Relaxed structures: LiAg2H6

Biaxial strain was applied to LiAg2H6 in the (10-10) plane. Positive strain is tensile. Indices refer to the conventional cell of the ordered crystal (P321). The atoms and the rest of the lattice relaxed, so that the only stress is the imposed one.

LiAg2H6 (P321), unstable to distortion according to a learned potential, relaxed in LDA (SIESTA):
{"group": "P321", "cell": {"a": 4.569, "c": 4.25}, "sites": [["Ag", "2d", "1/3", "2/3", 0.2779], ["H", "3e", 0, 0.57, 0], ["H", "3f", 0, 0.3311, 0.5], ["Li", "1a", 0, 0, 0]]}

LiAg2H6 (P321), -3% biaxial strain in the (10-10) plane, relaxed in PBEsol (VASP):
{"group": "C2", "cell": {"a": 8.184, "b": 4.485, "c": 4.192, "beta": 90.4}, "sites": [["Ag", "4c", 0.1659, 0.5003, 0.7235], ["H", "2a", 0, 0.4353, 0], ["H", "2b", 0, 0.6673, 0.5], ["H", "4c", 0.1674, 0.1621, 0.4955], ["H", "4c", 0.2119, 0.7889, 0.0035], ["Li", "2a", 0, 0.9947, 0]]}

LiAg2H6 (P321), -3% biaxial strain in the (10-10) plane, relaxed in LDA (SIESTA):
{"group": "C2", "cell": {"a": 8.098, "b": 4.431, "c": 4.122, "beta": 90.33}, "sites": [["Ag", "4c", 0.1659, 0.5005, 0.7172], ["H", "2a", 0, 0.4368, 0], ["H", "2b", 0, 0.6814, 0.5], ["H", "4c", 0.1604, 0.1546, 0.4954], ["H", "4c", 0.2126, 0.7879, 0.0039], ["Li", "2a", 0, 0.9957, 0]]}

LiAg2H6 (P321), -1.5% biaxial strain in the (10-10) plane, relaxed in PBEsol (VASP):
{"group": "C2", "cell": {"a": 8.093, "b": 4.554, "c": 4.256, "beta": 90.22}, "sites": [["Ag", "4c", 0.1663, 0.5001, 0.7261], ["H", "2a", 0, 0.4313, 0], ["H", "2b", 0, 0.6598, 0.5], ["H", "4c", 0.1706, 0.1681, 0.498], ["H", "4c", 0.2128, 0.7876, 0.0016], ["Li", "2a", 0, 0.9973, 0]]}

LiAg2H6 (P321), -1.5% biaxial strain in the (10-10) plane, relaxed in LDA (SIESTA):
{"group": "C2", "cell": {"a": 8.004, "b": 4.5, "c": 4.186, "beta": 90.2}, "sites": [["Ag", "4c", 0.1663, 0.5002, 0.7195], ["H", "2a", 0, 0.4338, 0], ["H", "2b", 0, 0.6756, 0.5], ["H", "4c", 0.1628, 0.1599, 0.4979], ["H", "4c", 0.214, 0.7863, 0.0018], ["Li", "2a", 0, 0.9978, 0]]}

LiAg2H6 (P321), +1.5% biaxial strain in the (10-10) plane, relaxed in PBEsol (VASP):
{"group": "C2", "cell": {"a": 7.929, "b": 4.693, "c": 4.386, "beta": 90.23}, "sites": [["Ag", "4c", 0.1671, 0.5001, 0.2688], ["H", "2a", 0, 0.5775, 0], ["H", "2b", 0, 0.3573, 0.5], ["H", "4c", 0.1783, 0.8196, 0.4984], ["H", "4c", 0.2137, 0.2144, 0.0012], ["Li", "2a", 0, 0.9973, 0]]}

LiAg2H6 (P321), +1.5% biaxial strain in the (10-10) plane, relaxed in LDA (SIESTA):
{"group": "C2", "cell": {"a": 7.829, "b": 4.637, "c": 4.314, "beta": 90.19}, "sites": [["Ag", "4c", 0.167, 0.5002, 0.2755], ["H", "2a", 0, 0.5737, 0], ["H", "2b", 0, 0.3379, 0.5], ["H", "4c", 0.1686, 0.8289, 0.4984], ["H", "4c", 0.2156, 0.2163, 0.0012], ["Li", "2a", 0, 0.9976, 0]]}

LiAg2H6 (P321), +3% biaxial strain in the (10-10) plane, relaxed in PBEsol (VASP):
{"group": "C2", "cell": {"a": 7.859, "b": 4.762, "c": 4.451, "beta": 90.51}, "sites": [["Ag", "4c", 0.1675, 0.5, 0.2665], ["H", "2a", 0, 0.5813, 0], ["H", "2b", 0, 0.3667, 0.5], ["H", "4c", 0.1828, 0.8133, 0.4971], ["H", "4c", 0.2139, 0.2154, 0.0019], ["Li", "2a", 0, 0.9947, 0]]}

LiAg2H6 (P321), +3% biaxial strain in the (10-10) plane, relaxed in LDA (SIESTA):
{"group": "C2", "cell": {"a": 7.754, "b": 4.705, "c": 4.377, "beta": 90.44}, "sites": [["Ag", "4c", 0.1673, 0.5002, 0.2728], ["H", "2a", 0, 0.5777, 0], ["H", "2b", 0, 0.3457, 0.5], ["H", "4c", 0.1723, 0.8229, 0.4969], ["H", "4c", 0.2161, 0.2174, 0.0023], ["Li", "2a", 0, 0.9956, 0]]}

LiAg2H6 (P321), +3% biaxial strain in the (10-10) plane, other dimensions held, relaxed in PBEsol (VASP):
{"group": "C2", "cell": {"a": 8.008, "b": 4.762, "c": 4.451, "beta": 90.0}, "sites": [["Ag", "4c", 0.167, 0.5004, 0.2641], ["H", "2a", 0, 0.5804, 0], ["H", "2b", 0, 0.3746, 0.5], ["H", "4c", 0.1884, 0.8099, 0.4987], ["H", "4c", 0.212, 0.2138, 0.001], ["Li", "2a", 0, 0.9967, 0]]}

LiAg2H6 (P321), +3% biaxial strain in the (10-10) plane, other dimensions held, relaxed in LDA (SIESTA):
{"group": "C2", "cell": {"a": 7.912, "b": 4.705, "c": 4.377, "beta": 90.0}, "sites": [["Ag", "4c", 0.1668, 0.5004, 0.2701], ["H", "2a", 0, 0.5767, 0], ["H", "2b", 0, 0.3534, 0.5], ["H", "4c", 0.1776, 0.8203, 0.4989], ["H", "4c", 0.2143, 0.2157, 0.001], ["Li", "2a", 0, 0.9971, 0]]}
